Co2Os2Ga (Cm)

This crystal was built from Fe4Al (I4/m) by replacing Fe by Os, then replacing Al by Ga, then replacing 50% of the Os by Co in an ordered pattern.

Structure relaxed by PBEsol in the program VASP. Relaxed separately: the machine-learned potential MACE-MPA-0, r2SCAN (GPAW) and optPBE-vdW (VASP).

Computing times, on virtual CPUs of a shared Intel Xeon server
Method | k-points | One run
PBEsol (VASP) | 10×10×10 | not given
optPBE-vdW (VASP) | 10×10×10 | not given
r2SCAN (GPAW) | 10×10×10 | 6.5 min on 8 CPUs
MACE-MPA-0 | n/a | under 1 s on 1 CPU
One run is the wall time to compute the 5-atom cell from scratch, at fixed geometry with those k-points, plus any analysis of its bands, orbitals and charges, which differs between methods.

The properties listed below are for a state with no moment on Co. optPBE-vdW is a nonlocal van der Waals functional whose exchange was fitted to molecular dimers. The density of states is a broadened average over interpolated bands, and can be 20% or more from the value at the Fermi level itself.

The crystal is monoclinic (Cm). Its primitive cell in extended XYZ format, in Å:
5
Lattice="-2.9422 2.8789 1.8322 2.9422 -2.8789 1.8322 2.926 2.8626 -1.8322" pbc="T T T"
Ga 2.885 2.793 1.832
Co 2.398 1.132 0
Co 1.097 3.474 0
Os 0.572 1.735 1.832
Os 1.825 -0.546 1.832

Formation energy (eV/atom): PBEsol gives 0.063, MACE-MPA-0 gives 0.098, r2SCAN gives 0.185, optPBE-vdW gives 0.084
Volume per atom (Å³): PBEsol gives 12.35, MACE-MPA-0 gives 12.73, r2SCAN gives 12.48, optPBE-vdW gives 12.91
Bulk modulus (GPa): MACE-MPA-0 gives 197
Density of states within 0.4 eV of E_F (states/eV per atom): PBEsol gives 1.11, r2SCAN gives 1.04, optPBE-vdW gives 1.20

It has no band gap in PBEsol, and the states at the Fermi level are mainly Co d and Os d. The hybrid HSE06 in the program VASP has no result, as it failed a test of convergence.

At 0 K, MACE-MPA-0 finds no imaginary vibration in a supercell of 40 atoms. In PBEsol it is unstable against its elements.